Relaxed structures: Sc2InGaN4

In Sc2InGaN4, one Ga atom in 4 was replaced by Si, Cd or Sn. All runs used one cell of 32 atoms, in which the atoms and the lattice relaxed.

Si substituting for Ga in Sc2InGaN4 (R-3m), 1 in 4, relaxed in PBEsol:
{"group": "R-3m", "cell": {"a": 6.307, "c": 30.405}, "sites": [["Ga", "9e", 0, 0.5, 0], ["In", "3b", 0, 0, 0.5], ["In", "9d", 0, 0.5, 0.5], ["N", "6c", 0, 0, 0.122], ["N", "6c", 0, 0, 0.3708], ["N", "18h", 0.0024, 0.5012, 0.8794], ["N", "18h", 0.0213, 0.5107, 0.6303], ["Sc", "6c", 0, 0, 0.2542], ["Sc", "18h", 0.0004, 0.5002, 0.2529], ["Si", "3a", 0, 0, 0]]}

Cd substituting for Ga in Sc2InGaN4 (R-3m), 1 in 4, relaxed in PBEsol:
{"group": "R-3m", "cell": {"a": 6.412, "c": 30.419}, "sites": [["Cd", "3a", 0, 0, 0], ["Ga", "9e", 0, 0.5, 0], ["In", "3b", 0, 0, 0.5], ["In", "9d", 0, 0.5, 0.5], ["N", "6c", 0, 0, 0.1208], ["N", "6c", 0, 0, 0.3724], ["N", "18h", 0.0024, 0.5012, 0.1219], ["N", "18h", 0.0164, 0.5082, 0.3744], ["Sc", "6c", 0, 0, 0.2516], ["Sc", "18h", 0.0008, 0.5004, 0.7466]]}

Sn substituting for Ga in Sc2InGaN4 (R-3m), 1 in 4, relaxed in PBEsol:
{"group": "R-3m", "cell": {"a": 6.368, "c": 30.714}, "sites": [["Ga", "9e", 0, 0.5, 0], ["In", "3b", 0, 0, 0.5], ["In", "9d", 0, 0.5, 0.5], ["N", "6c", 0, 0, 0.1217], ["N", "6c", 0, 0, 0.3717], ["N", "18h", 0.0001, 0.5001, 0.1216], ["N", "18h", 0.0033, 0.5017, 0.3724], ["Sc", "6c", 0, 0, 0.2525], ["Sc", "18h", 0.0036, 0.5018, 0.2516], ["Sn", "3a", 0, 0, 0]]}
